Crystal record: MoCo4Pt (F-43m)

This crystal was modelled from NbCo4Pt (F-43m) by replacing Nb by Mo.

The geometry is from PBEsol (our DFT code, 420 eV cutoff) under symmetry constraints. Single-point runs followed with LDA (GPAW). Values from the machine-learned potential MACE-MPA-0 follow a separate relaxation.

Computing times, on virtual CPUs of a shared AMD EPYC server
Method | k-points | One run
PBEsol (our DFT code) | 10×10×10 | 45 s on 1 CPU
LDA (GPAW) | 10×10×10 | not given
r2SCAN (our DFT code) | 10×10×10 | 43 s on 1 CPU
TM (VASP) | 10×10×10 | not given
MACE-MPA-0 | n/a | under 1 s on 1 CPU
PBEsol+DMFT (w2dynamics) | 16×16×16 | not given
One run is the wall time to compute the 6-atom cell from scratch, at fixed geometry with those k-points, plus any analysis of its bands, orbitals and charges, which differs between methods. DMFT's k-points and times are for primitive cells, which can have fewer atoms, and one run covers its bands and all the iterations of its loop.

The density of states is a broadened average over interpolated bands, and can be 20% or more from the value at the Fermi level itself. The spins were started parallel, and another order may lie lower.

The crystal is cubic (F-43m). Its primitive cell in JSON:
{"lattice_angstrom": [[-2.3092, -2.3092, 3.2658], [0.0, -4.6185, 0.0], [2.3092, -2.3092, 3.2658]], "species": ["Co", "Co", "Co", "Co", "Mo", "Pt"], "fractional": [[0.3752, 0.8744, 0.3752], [0.3752, 0.3752, 0.8744], [0.3752, 0.3752, 0.3752], [0.8744, 0.3752, 0.3752], [0.0, 0.0, 0.0], [0.75, 0.75, 0.75]]}

Property | PBEsol | MACE-MPA-0 | LDA
Formation energy (eV/atom) | −0.048 | −0.039 | n/a
Spin moment per atom (μB) | 0.48 | n/a | 0.41
Volume per atom (Å³) | 11.61 | 12.05 | n/a
Bulk modulus (GPa) | 257 | 219 | n/a
Density of states at E_F (states/eV per atom) | 1.54 | n/a | 1.53

It has no band gap in PBEsol, and the states at the Fermi level are mainly Co d. The hybrid HSE06 in our DFT code has no result, as its electronic state failed the program's own checks. Dynamical mean-field theory (PBEsol+DMFT in w2dynamics; U = 7.3 eV and J = 0.88 eV on Co d; U = 3.2 eV and J = 0.53 eV on Mo d) describes the paramagnet at 600 K. Such results depend on U and J. The paramagnet is a Fermi liquid. It has a mass enhancement of 1.7 and no large unscreened d moment.

At 0 K, PBEsol finds no imaginary vibration at the zone centre, though r2SCAN in our DFT code finds it unstable, with imaginary vibration at the zone centre (down to 247i cm⁻¹).